Monoclinic Pd4SiGe3 from first principles

Pd4SiGe3 was built from PdSi (Pnma) by replacing 75% of the Si by Ge in an ordered pattern.

How was it computed?
Structure relaxed by PBEsol in the program VASP. Relaxed separately: the machine-learned potential PET-MAD-S 1.6.

Computing times, on virtual CPUs of a shared server
Method | k-points | One run
PBEsol (VASP) | 7×11×6 | 4 min on 2 CPUs
MS2 (VASP) | 7×11×6 | 6.1 min on 2 CPUs
PET-MAD-S 1.6 | n/a | under 1 s on 1 CPU
One run is the wall time to compute the 8-atom cell from scratch, at fixed geometry with those k-points, plus any analysis of its bands, orbitals and charges, which differs between methods.

The density of states is a broadened average over interpolated bands, and can be 20% or more from the value at the Fermi level itself.

What does the calculation predict?
Method | Formation energy (eV/atom) | Volume per atom (Å³) | Bulk modulus (GPa) | Density of states within 0.4 eV of E_F (states/eV per atom)
PBEsol | −0.532 | 15.51 | n/a | 0.28
PET-MAD-S 1.6 | −0.432 | 15.87 | 125 | n/a

It has no band gap in PBEsol.

What is known of its stability?
At 0 K, PET-MAD-S 1.6 finds no imaginary vibration in a supercell of 64 atoms. Its PBEsol energy of mixing from PdSi and PdGe in the Pnma structure is +4 meV/atom.

Where are the atoms?
data_Pd4SiGe3
_symmetry_space_group_name_H-M 'Pm'
_symmetry_Int_Tables_number 6
_cell_length_a 5.687
_cell_length_b 3.528
_cell_length_c 6.186
_cell_angle_alpha 90
_cell_angle_beta 90.03
_cell_angle_gamma 90
loop_
_atom_site_label
_atom_site_fract_x
_atom_site_fract_y
_atom_site_fract_z
Ge1 0.682 0.5 0.9235
Si1 0.3157 0 0.0778
Ge2 0.1811 0.5 0.5797
Ge3 0.816 0 0.4202
Pd1 0.4987 0.5 0.3034
Pd2 0.4928 0 0.693
Pd3 0.014 0.5 0.1853
Pd4 0.9997 0 0.8171